Cubic La3RuSn from first principles

The starting structure is a calculated one from the Alexandria database (agm002580550).

How was it computed?
Structure relaxed by r2SCAN in the program VASP. Also run on that structure: LDA+SOC (GPAW). Relaxed separately: the hybrid HSE06 (VASP) and PBEsol (VASP).

Computing times, on virtual CPUs of a shared Intel Xeon server
Method | k-points | One run
r2SCAN (VASP) | 7×7×7 | not given
PBEsol (VASP) | 7×7×7 | not given
LDA+SOC (GPAW) | 7×7×7 | 2 min on 2 CPUs
SCAN (VASP) | 7×7×7 | not given
HSE06 (VASP) | 6×6×6 | not given
HSE12s (VASP) | 6×6×6 | not given
PBEsol+DMFT (w2dynamics) | 10×10×10 | not given
One run is the wall time to compute the 5-atom cell from scratch, at fixed geometry with those k-points, plus any analysis of its bands, orbitals and charges, which differs between methods. HSE06 (VASP) takes its exact exchange from every second k-point along each axis. DMFT's k-points and times are for primitive cells, which can have fewer atoms, and one run covers its bands and all the iterations of its loop.

A machine-learned potential finds that this structure, once disturbed, distorts and gains at least 52 meV per atom. HSE06 tends to make a metal's bands too wide and its moments too large, so a GGA is often nearer to measurement. The density of states is a broadened average over interpolated bands, and can be 20% or more from the value at the Fermi level itself. The k-mesh alone can make changes of about 3% in the density of states, so its trend here is hardly resolved.

What does the calculation predict?
Property | Method and value
Formation energy (eV/atom) | r2SCAN gives −0.579, HSE06 gives −0.562, PBEsol gives −0.431
Volume per atom (Å³) | r2SCAN gives 32.05, HSE06 gives 32.01, PBEsol gives 30.87
Bulk modulus (GPa) | PBEsol gives 59
Density of states at E_F (states/eV per atom) | r2SCAN gives 0.51, HSE06 gives 0.38, PBEsol gives 0.58, LDA+SOC gives 0.61
Shear modulus (GPa) | PBEsol gives 28
Debye temperature from elasticity (K) | PBEsol gives 215

It has no band gap in r2SCAN. It has none in HSE06 or HSE12s either. r2SCAN in the program GPAW has no result, as it didn't converge within the allowed steps. Dynamical mean-field theory (PBEsol+DMFT in w2dynamics; U = 4.7 eV and J = 0.62 eV on Ru d; no 4f states) describes the paramagnet at 600 K. Such results depend on U and J. The paramagnet is a Fermi liquid. It has a mass enhancement of 1.0 and no large unscreened d moment.

What is known of its stability?
At 0 K, PBEsol finds no imaginary vibration at the zone centre, though the machine-learned potential PET-OMat-S finds it unstable, with imaginary vibration at the zone centre (down to 69i cm⁻¹).

Where are the atoms?
{"space_group": "Pm-3m (No. 221)", "abc_angstrom": [5.432, 5.432, 5.432], "angles": [90, 90, 90], "sites": [["Ru", "1b", 0.5, 0.5, 0.5], ["Sn", "1a", 0, 0, 0], ["La", "3c", 0, 0.5, 0.5]]}